Orthorhombic Ni5AgAu2In16 from first principles

This crystal was built from AgIn2 (I4/mcm) by replacing 25% of the Ag by Au in an ordered pattern, then rearranging the Au and Ag atoms into a pattern of space group Ibam, then replacing 83.3% of the Ag by Ni in an ordered pattern.

r2SCAN: meta-GGA DFT (our DFT code), gave the structure
HSE06: hybrid DFT (our DFT code), relaxed for itself
PBEsol: plane-wave DFT (our DFT code), relaxed for itself

Computing times, on virtual CPUs of a shared AMD EPYC server
Method | k-points | One run
r2SCAN (our DFT code) | 4×4×4 | 3.1 min on 2 CPUs
r2SCAN (VASP) | 4×4×4 | not given
PBEsol (our DFT code) | 4×4×4 | 1.7 min on 2 CPUs
HSE06 (our DFT code) | 4×4×4 | 3 min on 12 CPUs
One run is the wall time to compute the 24-atom cell from scratch, at fixed geometry with those k-points, plus any analysis of its bands, orbitals and charges, which differs between methods.

The properties listed below are for a state with no moment on Ni. HSE06 tends to make a metal's bands too wide and its moments too large, so a GGA is often nearer to measurement. The density of states is a broadened average over interpolated bands, and can be 20% or more from the value at the Fermi level itself.

Formation energy (eV/atom): r2SCAN gives −0.127, HSE06 gives −0.151, PBEsol gives −0.137
Volume per atom (Å³): r2SCAN gives 19.71, HSE06 gives 19.82, PBEsol gives 19.30
Density of states within 0.4 eV of E_F (states/eV per atom): r2SCAN gives 0.43, HSE06 gives 0.36, PBEsol gives 0.44

It has no band gap in r2SCAN, and the states at the Fermi level are mainly In p and Ni d. It has none in HSE06 either.

At 0 K, the machine-learned potential SevenNet-l3i5 finds no imaginary vibration at the zone centre. Its r2SCAN energy of mixing from Ag3AuIn8 and Ni3AuIn8 in the Ibam structure is +6 meV/atom.

{"space_group": "I222 (No. 23)", "abc_angstrom": [9.355, 9.36, 10.804], "angles": [90, 90, 90], "sites": [["Au", "2a", 0, 0, 0], ["Ni", "2c", 0, 0, 0.5], ["Ni", "4j", 0.5, 0, 0.2497], ["Ni", "4i", 0, 0, 0.2535], ["Au", "2b", 0.5, 0, 0], ["Ag", "2d", 0, 0.5, 0], ["In", "8k", 0.0895, 0.24, 0.3751], ["In", "8k", 0.0852, 0.7494, 0.1372], ["In", "8k", 0.2504, 0.0853, 0.1365], ["In", "8k", 0.2595, 0.4107, 0.1257]]}